Relaxed structures: SrCuF4

In SrCuF4, every F atom was replaced by H, Cl or Br. Each began in the structure of SrCuF4, and the atoms and the lattice relaxed within its symmetry.

SrCuF4 (I4/mcm), spin-polarized, relaxed in HSEsol:
{"group": "I4/mcm", "cell": {"a": 5.607, "c": 10.539}, "sites": [["Cu", "4d", 0, 0.5, 0], ["F", "16l", 0.1701, 0.3299, 0.3762], ["Sr", "4a", 0, 0, 0.25]]}

SrCuH4 (I4/mcm), unstable to distortion according to a learned potential, relaxed in HSE06:
{"group": "I4/mcm", "cell": {"a": 5.572, "c": 9.478}, "sites": [["Cu", "4d", 0, 0.5, 0], ["H", "16l", 0.1477, 0.3523, 0.3814], ["Sr", "4a", 0, 0, 0.25]]}

SrCuBr4 (I4/mcm), spin-polarized, relaxed in HSE06:
{"group": "I4/mcm", "cell": {"a": 7.338, "c": 13.408}, "sites": [["Br", "16l", 0.1689, 0.3311, 0.3731], ["Cu", "4d", 0, 0.5, 0], ["Sr", "4a", 0, 0, 0.25]]}

SrCuBr4 (I4/mcm), spin-polarized, relaxed in HSEsol:
{"group": "I4/mcm", "cell": {"a": 7.214, "c": 13.202}, "sites": [["Br", "16l", 0.1698, 0.3302, 0.3729], ["Cu", "4d", 0, 0.5, 0], ["Sr", "4a", 0, 0, 0.25]]}
